Crystal record: TiRuCuSn (I-4m2)

TiRuCuSn was built from TiRuIrSn (I-4m2) by replacing Ir by Cu.

Structure relaxed by PBEsol in our DFT code. Relaxed separately: the machine-learned potential PET-OMAD-S.

Computing times, on virtual CPUs of a shared AMD EPYC server
Method | k-points | One run
PBEsol (our DFT code) | 12×12×12 | 40 s on 1 CPU
OFR2 (VASP) | 12×12×12 | not given
HSE06 (our DFT code) | 11×11×11 | 40 s on 8 CPUs
PET-OMAD-S | n/a | under 1 s on 1 CPU
One run is the wall time to compute the 4-atom cell from scratch, at fixed geometry with those k-points, plus any analysis of its bands, orbitals and charges, which differs between methods.

The plasma energy is the unscreened one, from the bands' slopes on the Fermi surface, which was sampled on a fine grid of its own, and not on the k-mesh. It is not the plasmon's energy, which is shifted by transitions between bands. Among metals that have been measured, Drude fits to optical data mostly come within 10% of such values for simple and noble metals. They are up to about 40% lower for transition metals and their compounds, and lower still for strongly correlated ones. The mean over directions is a root mean square. The product ρλ of resistivity and mean free path follows from the Fermi surface alone, which was sampled on a fine grid of its own, and not on the k-mesh. It assumes one mean free path λ for all electrons, and gives neither ρ nor λ by itself. The smaller it is, the less resistivity a thin film's or wire's surfaces add. As a guide to real films it is rough: among metals that have been measured, fits to resistivity against thickness match it for some, and are larger for most, at times tenfold. The mean over directions is a harmonic one.

data_TiRuCuSn
_symmetry_space_group_name_H-M 'I-4m2'
_symmetry_Int_Tables_number 119
_cell_length_a 4.169
_cell_length_b 4.169
_cell_length_c 6.931
_cell_angle_alpha 90
_cell_angle_beta 90
_cell_angle_gamma 90
loop_
_atom_site_label
_atom_site_fract_x
_atom_site_fract_y
_atom_site_fract_z
Ti1 0 0 0
Ru1 0.5 0 0.25
Sn1 0 0 0.5
Cu1 0 0.5 0.25

At 0 K, PBEsol finds an imaginary vibration in a supercell of 256 atoms, which may only come from too few k-points, though PBEsol in the program VASP finds no imaginary vibration at the zone centre.

Property | Method and value
Formation energy (eV/atom) | PBEsol gives −0.271, PET-OMAD-S gives −0.299
Volume per atom (Å³) | PBEsol gives 15.06, PET-OMAD-S gives 14.99
Drude plasma energy (mean over directions), in eV | PBEsol gives 2.67
Resistivity times mean free path, ρλ (mean over directions), in 10⁻¹⁶ Ω m² | PBEsol gives 13.2

It has no band gap in PBEsol, and the states at the Fermi level are mainly Ti d and Ru d. It has none in HSE06 either. LAK in the program VASP has no result, as it relaxes the crystal to another structure.